Relaxed structures: Sr

In pure Sr, every Sr atom was replaced by Ca, Ba or Pt. Each began in the structure of Sr, and the atoms and the lattice relaxed within its symmetry.

Sr (Fm-3m), relaxed in MS2 (GPAW):
{"group": "Fm-3m", "cell": {"a": 6.046}, "sites": [["Sr", "4a", 0, 0, 0]]}

Sr (Fm-3m), relaxed in revPBE (SIESTA):
{"group": "Fm-3m", "cell": {"a": 5.869}, "sites": [["Sr", "4a", 0, 0, 0]]}

Ca (Fm-3m), relaxed in LDA (GPAW):
{"group": "Fm-3m", "cell": {"a": 5.347}, "sites": [["Ca", "4a", 0, 0, 0]]}

Ca (Fm-3m), relaxed in MS2 (GPAW):
{"group": "Fm-3m", "cell": {"a": 5.527}, "sites": [["Ca", "4a", 0, 0, 0]]}

Ca (Fm-3m), relaxed in revPBE (SIESTA):
{"group": "Fm-3m", "cell": {"a": 5.515}, "sites": [["Ca", "4a", 0, 0, 0]]}

Ba (Fm-3m), relaxed in LDA (GPAW):
{"group": "Fm-3m", "cell": {"a": 5.989}, "sites": [["Ba", "4a", 0, 0, 0]]}

Ba (Fm-3m), relaxed in MS2 (GPAW):
{"group": "Fm-3m", "cell": {"a": 6.396}, "sites": [["Ba", "4a", 0, 0, 0]]}

Ba (Fm-3m), relaxed in revPBE (SIESTA):
{"group": "Fm-3m", "cell": {"a": 6.081}, "sites": [["Ba", "4a", 0, 0, 0]]}
